Computed properties of Sr2La4Pd3Pt3 (I4/mmm)

This crystal was modelled from CaLa2Pd3 (P4/mmm) by replacing 50% of the Pd by Pt in an ordered pattern, then replacing Ca by Sr.

How was it computed?
The geometry is from r2SCAN (500 eV cutoff) under symmetry constraints. Single-point runs followed with the hybrid HSE06. Values from PBEsol and the machine-learned potential PET-MAD-S 1.6 follow a separate relaxation.

Computing times, on virtual CPUs of a shared Intel Xeon server
Method | k-points | One run
r2SCAN | 6×6×6 | 2.5 min on 2 CPUs
PBEsol | 6×6×6 | 3.4 min on 1 CPU
r2SCAN+SOC | 6×6×6 | 4.3 min on 4 CPUs
HSE06 | 6×6×6 | 3.9 min on 16 CPUs
HSEsol | 6×6×6 | 4 min on 16 CPUs
PET-MAD-S 1.6 | n/a | under 1 s on 1 CPU
One run is the wall time to compute the 12-atom cell from scratch, at fixed geometry with those k-points, plus any analysis of its bands, orbitals and charges, which differs between methods.

HSE06 tends to make a metal's bands too wide and its moments too large, so a GGA is often nearer to measurement. The density of states is a broadened average over interpolated bands, and can be 20% or more from the value at the Fermi level itself.

Where are the atoms?
The crystal is tetragonal (I4/mmm). Its primitive cell in POSCAR format:
Sr2La4Pd3Pt3
1.0
-3.6808 3.6808 0
-3.6808 -3.6808 0
3.6808 0 11.0204
Sr Pd Pt La
2 3 3 4
Direct
0 0 0
0.5 0.5 0
0.25 0.75 0.5
0.5945 0.0945 0.189
0.9055 0.4055 0.811
0.75 0.25 0.5
0.0955 0.5955 0.191
0.4045 0.9045 0.809
0.1668 0.1668 0.3337
0.6668 0.6668 0.3337
0.3332 0.3332 0.6663
0.8332 0.8332 0.6663

What is known of its stability?
At 0 K, PBEsol finds no imaginary vibration at the zone centre.

What does the calculation predict?
Property | r2SCAN | HSE06 | PBEsol | PET-MAD-S 1.6
Formation energy (eV/atom) | −0.920 | n/a | −0.805 | −0.930
Volume per atom (Å³) | 24.88 | n/a | 23.95 | 24.46
Bulk modulus (GPa) | n/a | n/a | 70 | 62
Density of states within 0.4 eV of E_F (states/eV per atom) | 0.53 | 0.47 | 0.56 | n/a
Shear modulus (GPa) | n/a | n/a | 23 | 17
Debye temperature from elasticity (K) | n/a | n/a | 180 | 157

It has no band gap in r2SCAN. It has none in HSE06 or HSEsol either.